Nb6RhPt (P4/mmm)

This crystal was derived from W6RuPt (P4/mmm; itself made from Mo3Pt by substitution) by replacing Ru by Rh, then replacing W by Nb.

Method
VASP relaxed the cell in r2SCAN, with PBE PAW potentials (Nb_sv, Rh_pv, Pt), a 450 eV cutoff, Gaussian smearing of 0.1 eV. A copy was also relaxed with PBEsol (VASP) and the machine-learned potential PET-MAD-S 1.6.

Computing times, on virtual CPUs of a shared server
Method | k-points | One run
r2SCAN (VASP) | 10×10×5 | not given
r2SCAN (GPAW) | 10×10×5 | 3.3 min on 8 CPUs
PBEsol (VASP) | 10×10×5 | not given
PET-MAD-S 1.6 | n/a | under 1 s on 1 CPU
One run is the wall time to compute the 8-atom cell from scratch, at fixed geometry with those k-points, plus any analysis of its bands, orbitals and charges, which differs between methods.

A machine-learned potential finds that this structure, once disturbed, distorts and gains at least 34 meV per atom. The density of states is a broadened average over interpolated bands, and can be 20% or more from the value at the Fermi level itself.

Structure
data_Nb6RhPt
_symmetry_space_group_name_H-M 'P4/mmm'
_symmetry_Int_Tables_number 123
_cell_length_a 3.877
_cell_length_b 3.877
_cell_length_c 9.127
_cell_angle_alpha 90
_cell_angle_beta 90
_cell_angle_gamma 90
loop_
_atom_site_label
_atom_site_fract_x
_atom_site_fract_y
_atom_site_fract_z
Rh1 0 0 0
Nb1 0.5 0.5 0
Nb2 0 0.5 0.2515
Nb3 0.5 0.5 0.5
Pt1 0 0 0.5

Stability
At 0 K, PET-MAD-S 1.6 finds it unstable against strain.

Properties
Formation energy (eV/atom): r2SCAN gives −0.187, PBEsol gives −0.162, PET-MAD-S 1.6 gives −0.165
Volume per atom (Å³): r2SCAN gives 17.15, PBEsol gives 16.73, PET-MAD-S 1.6 gives 17.32
Density of states at E_F (states/eV per atom): r2SCAN gives 0.90, PBEsol gives 0.97

It has no band gap in r2SCAN, and the states at the Fermi level are mainly Nb d.